Cubic MgSc2N2F2 from first principles

MgSc2N2F2 was built from MgAl2N2F2 (F-43m; itself made from MgCr2O4 by substitution) by replacing Al by Sc.

r2SCAN: meta-GGA DFT (VASP), gave the structure
PBE: plane-wave DFT (VASP), relaxed for itself
SevenNet-0: machine-learned potential, relaxed for itself

Computing times, on virtual CPUs of a shared server
Method | k-points | One run
r2SCAN (VASP) | 6×6×6 | 6.1 min on 2 CPUs
PBE (VASP) | 6×6×6 | 4 min on 1 CPU
SevenNet-0 | n/a | under 1 s on 1 CPU
One run is the wall time to compute the 14-atom cell from scratch, at fixed geometry with those k-points, plus any analysis of its bands, orbitals and charges, which differs between methods.

data_MgSc2N2F2
_symmetry_space_group_name_H-M 'F-43m'
_symmetry_Int_Tables_number 216
_cell_length_a 9.023
_cell_length_b 9.023
_cell_length_c 9.023
_cell_angle_alpha 90
_cell_angle_beta 90
_cell_angle_gamma 90
loop_
_atom_site_label
_atom_site_fract_x
_atom_site_fract_y
_atom_site_fract_z
N1 0.1358 0.1358 0.8642
F1 0.1202 0.1202 0.3798
Mg1 0 0 0
Mg2 0.25 0.25 0.25
Sc1 0.1362 0.1362 0.6362

Sc has 3 F at 2.32 and 3 N at 2.06 Å.

Property | Method and value
Band gap (eV) | r2SCAN gives 2.66, PBE gives 2.16
Formation energy (eV/atom) | r2SCAN gives −2.492, PBE gives −2.222, SevenNet-0 gives −2.257
Volume per atom (Å³) | r2SCAN gives 13.12, PBE gives 13.48, SevenNet-0 gives 13.70
Bulk modulus (GPa) | SevenNet-0 gives 96
Harmonic-mean electron mass (m_e) | r2SCAN gives 0.517, PBE gives 0.472

In r2SCAN the gap is nearly direct; the valence edge is mainly N p and Sc d; the conduction edge is mainly Sc d and Mg s.

At 0 K, SevenNet-0 finds no imaginary vibration at the zone centre.